Relaxed structures: SrMoO3

In SrMoO3, every Mo atom was replaced by Nb, Sn or Hf. Each began in the structure of SrMoO3, and the atoms and the lattice relaxed within its symmetry.

SrHfO3 (Pm-3m), held on the lattice of SrMoO3, relaxed in PBE (GPAW):
{"group": "Pm-3m", "cell": {"a": 3.995}, "sites": [["Hf", "1a", 0, 0, 0], ["O", "3d", 0, 0, 0.5], ["Sr", "1b", 0.5, 0.5, 0.5]]}
